Relaxed structures: PbZnSe2

In PbZnSe2, a fraction x of the Se atoms was replaced by Te. Every composition used one cell of 12 atoms with 6 of these sites, and the atoms and the lattice relaxed.

PbZnSe2 (Cm), relaxed in rVV10 (our DFT code):
{"group": "Cm", "cell": {"a": 7.137, "b": 4.121, "c": 8.434, "beta": 106.37}, "sites": [["Pb", "2a", 0.4956, 0.5, 0.9869], ["Se", "2a", 0.1841, 0, 0.5522], ["Se", "2a", 0.3927, 0, 0.1781], ["Zn", "2a", 0.3699, 0.5, 0.6097]]}

PbZnSe2 (Cm), relaxed in r2SCAN+rVV10 (our DFT code):
{"group": "Cm", "cell": {"a": 7.007, "b": 4.046, "c": 8.382, "beta": 106.18}, "sites": [["Pb", "2a", 0.0053, 0, 0.016], ["Se", "2a", 0.1089, 0.5, 0.827], ["Se", "2a", 0.3129, 0.5, 0.4384], ["Zn", "2a", 0.1307, 0, 0.3917]]}

Pb3Zn3Te4Se2 (P1), relaxed in r2SCAN+rVV10 (our DFT code):
12
Lattice="-6.339 -3.6582 0.0334 -0.0012 -7.3143 0.0343 2.0917 1.1806 8.3883" pbc="T T T"
Se -4.219 -4.867 1.314
Te -2.116 -8.505 1.462
Te 0.027 -4.851 1.483
Te -2.145 -3.699 4.609
Te -0.015 -0.047 4.706
Se -4.251 -7.356 4.888
Zn -4.232 -9.691 5.332
Zn -2.227 -6.173 5.281
Zn 0.05 -2.549 5.277
Pb -2.144 -6.044 8.2
Pb -4.168 -2.49 8.214
Pb -0.072 -2.518 8.207

Pb3Zn3Te4Se2 (P1), relaxed in optB88-vdW (SIESTA):
12
Lattice="-6.4528 -3.7261 0.0271 -0.0026 -7.4476 0.0206 2.128 1.2169 8.1987" pbc="T T T"
Se -4.296 -4.966 1.387
Te -2.161 -8.662 1.501
Te 0.034 -4.943 1.515
Te -2.188 -3.751 4.439
Te -0.01 -0.037 4.544
Se -4.33 -7.477 4.661
Zn -2.271 -6.279 5.084
Zn 0.052 -2.588 5.108
Zn -4.31 -9.846 5.157
Pb -2.18 -6.134 8.022
Pb -4.243 -2.532 8.059
Pb -0.083 -2.55 8.051

Pb3Zn3Te5Se (Cm), relaxed in rVV10 (our DFT code):
{"group": "Cm", "cell": {"a": 7.502, "b": 12.993, "c": 8.839, "beta": 106.34}, "sites": [["Pb", "2a", 0.3392, 0, 0.027], ["Pb", "4b", 0.3431, 0.335, 0.0244], ["Se", "2a", 0.1466, 0, 0.4412], ["Te", "2a", 0.4422, 0.5, 0.8204], ["Te", "4b", 0.1495, 0.3331, 0.4491], ["Te", "4b", 0.442, 0.166, 0.827], ["Zn", "2a", 0.4433, 0, 0.378], ["Zn", "4b", 0.4663, 0.3413, 0.3759]]}

Pb3Zn3Te5Se (Cm), relaxed in optB88-vdW (SIESTA):
{"group": "Cm", "cell": {"a": 7.489, "b": 12.974, "c": 8.653, "beta": 106.75}, "sites": [["Pb", "2a", 0.3397, 0, 0.0284], ["Pb", "4b", 0.3433, 0.3351, 0.0246], ["Se", "2a", 0.1477, 0, 0.4447], ["Te", "2a", 0.4411, 0.5, 0.8161], ["Te", "4b", 0.1493, 0.333, 0.4478], ["Te", "4b", 0.4401, 0.1657, 0.8232], ["Zn", "2a", 0.4438, 0, 0.382], ["Zn", "4b", 0.4677, 0.3418, 0.3784]]}

PbZnTe2 (Cm), relaxed in rVV10 (our DFT code):
{"group": "Cm", "cell": {"a": 7.621, "b": 4.399, "c": 8.867, "beta": 106.64}, "sites": [["Pb", "2a", 0.4921, 0.5, 0.976], ["Te", "2a", 0.1834, 0, 0.5505], ["Te", "2a", 0.3908, 0, 0.1721], ["Zn", "2a", 0.376, 0.5, 0.6283]]}

PbZnTe2 (Cm), relaxed in r2SCAN+rVV10 (our DFT code):
{"group": "Cm", "cell": {"a": 7.482, "b": 4.32, "c": 8.835, "beta": 106.39}, "sites": [["Pb", "2a", 0.4908, 0.5, 0.972], ["Te", "2a", 0.186, 0, 0.5583], ["Te", "2a", 0.3885, 0, 0.1653], ["Zn", "2a", 0.377, 0.5, 0.6313]]}

PbZnTe2 (Cm), relaxed in optB88-vdW (SIESTA):
{"group": "Cm", "cell": {"a": 7.605, "b": 4.391, "c": 8.679, "beta": 106.97}, "sites": [["Pb", "2a", 0.4918, 0.5, 0.9759], ["Te", "2a", 0.1832, 0, 0.5492], ["Te", "2a", 0.392, 0, 0.1763], ["Zn", "2a", 0.3753, 0.5, 0.6256]]}
